Relaxed structures: NbRh8

Films of NbRh8 were cut with (100) or (110) faces. Each has the bulk's composition, and bare surfaces. Indices refer to the conventional cell of the ordered crystal (I4/mmm). On the cubic axes of the simpler crystal in which Nb and Rh aren't told apart, (100) is of the type {110} and (110) is of the type {100}. The in-plane lattice was held at the bulk's, and all atoms relaxed.

NbRh8 (I4/mmm), relaxed in r2SCAN+SOC:
{"group": "I4/mmm", "cell": {"a": 8.141, "c": 3.831}, "sites": [["Nb", "2a", 0, 0, 0], ["Rh", "8h", 0.1649, 0.1649, 0.5], ["Rh", "8i", 0, 0.3331, 0]]}

The (100) surface of NbRh8 (I4/mmm), 8.1 Å film, relaxed in r2SCAN:
18
Lattice="8.1389 0 0 0 3.8297 0 0 0 19.7451" pbc="T T F"
Rh 0 0 6.613
Rh 2.725 0 6.565
Rh 5.414 0 6.565
Nb 4.069 1.915 7.828
Rh 1.346 1.915 7.874
Rh 6.793 1.915 7.874
Rh 2.735 0 9.14
Rh 5.404 0 9.14
Rh 0 0 9.189
Rh 1.335 1.915 10.605
Rh 4.069 1.915 10.557
Rh 6.804 1.915 10.605
Nb 0 0 11.917
Rh 2.724 0 11.871
Rh 5.415 0 11.871
Rh 4.069 1.915 13.132
Rh 1.345 1.915 13.18
Rh 6.794 1.915 13.18

The (100) surface of NbRh8 (I4/mmm), 8.1 Å film, relaxed in PBEsol:
18
Lattice="8.0931 0 0 0 3.8099 0 0 0 19.7451" pbc="T T F"
Rh 0 0 6.628
Rh 2.704 0 6.587
Rh 5.389 0 6.587
Nb 4.047 1.905 7.83
Rh 1.335 1.905 7.884
Rh 6.758 1.905 7.884
Rh 0 0 9.194
Rh 2.716 0 9.153
Rh 5.377 0 9.153
Rh 1.331 1.905 10.592
Rh 4.047 1.905 10.551
Rh 6.763 1.905 10.592
Nb 0 0 11.915
Rh 2.712 0 11.861
Rh 5.381 0 11.861
Rh 4.047 1.905 13.117
Rh 1.343 1.905 13.158
Rh 6.75 1.905 13.158

The (100) surface of NbRh8 (I4/mmm), 8.1 Å film, relaxed in r2SCAN+SOC:
18
Lattice="8.1405 0 0 0 3.8307 0 0 0 19.7451" pbc="T T F"
Rh 0 0 6.613
Rh 2.725 0 6.564
Rh 5.416 0 6.564
Nb 4.07 1.915 7.825
Rh 1.346 1.915 7.873
Rh 6.794 1.915 7.873
Rh 2.735 0 9.142
Rh 5.406 0 9.142
Rh 0 0 9.19
Rh 1.336 1.915 10.603
Rh 4.07 1.915 10.556
Rh 6.805 1.915 10.603
Nb 0 0 11.92
Rh 2.724 0 11.872
Rh 5.417 0 11.872
Rh 4.07 1.915 13.132
Rh 1.346 1.915 13.181
Rh 6.795 1.915 13.181

The (110) surface of NbRh8 (I4/mmm), 11.4 Å film, relaxed in r2SCAN:
18
Lattice="6.0653 0.0008 0 -1.2096 3.6337 0 0 0 22.5373" pbc="T T F"
Rh 0 0 6.545
Rh 3.625 1.207 6.567
Rh 1.231 2.428 6.567
Rh 1.797 0.598 8.399
Nb -0.605 1.817 8.38
Rh 3.059 3.036 8.399
Rh 0 0 10.291
Rh 3.641 1.212 10.305
Rh 1.214 2.422 10.305
Rh 1.819 0.605 12.232
Rh -0.605 1.817 12.246
Rh 3.037 3.029 12.232
Rh 3.663 1.219 14.138
Rh 1.192 2.415 14.138
Nb 0 0 14.157
Rh 1.836 0.611 15.97
Rh -0.605 1.817 15.993
Rh 3.02 3.023 15.97

The (110) surface of NbRh8 (I4/mmm), 11.4 Å film, relaxed in PBEsol:
18
Lattice="6.0314 0 0 -1.2033 3.6149 0 0 0 22.5373" pbc="T T F"
Rh 0 0 6.568
Rh 3.604 1.2 6.589
Rh 1.224 2.415 6.589
Rh 1.794 0.597 8.416
Nb -0.602 1.807 8.387
Rh 3.034 3.018 8.416
Rh 0 0 10.302
Rh 3.621 1.205 10.314
Rh 1.208 2.41 10.314
Rh 1.809 0.602 12.224
Rh -0.602 1.807 12.236
Rh 3.019 3.013 12.224
Rh 3.636 1.21 14.121
Rh 1.193 2.405 14.121
Nb 0 0 14.15
Rh 1.826 0.608 15.948
Rh 3.002 3.007 15.948
Rh -0.602 1.807 15.969

The (110) surface of NbRh8 (I4/mmm), 11.4 Å film, relaxed in r2SCAN+SOC:
18
Lattice="6.0665 0.0007 0 -1.2099 3.6346 0 0 0 22.5373" pbc="T T F"
Rh 0 0 6.542
Rh 3.626 1.207 6.565
Rh 1.231 2.428 6.565
Rh 1.799 0.599 8.399
Nb -0.605 1.817 8.377
Rh 3.058 3.037 8.399
Rh 0 0 10.291
Rh 3.643 1.212 10.305
Rh 1.214 2.423 10.305
Rh 1.819 0.606 12.232
Rh -0.605 1.817 12.246
Rh 3.038 3.03 12.232
Rh 3.663 1.219 14.139
Rh 1.194 2.416 14.139
Nb 0 0 14.16
Rh 1.836 0.611 15.972
Rh -0.605 1.817 15.995
Rh 3.021 3.024 15.972
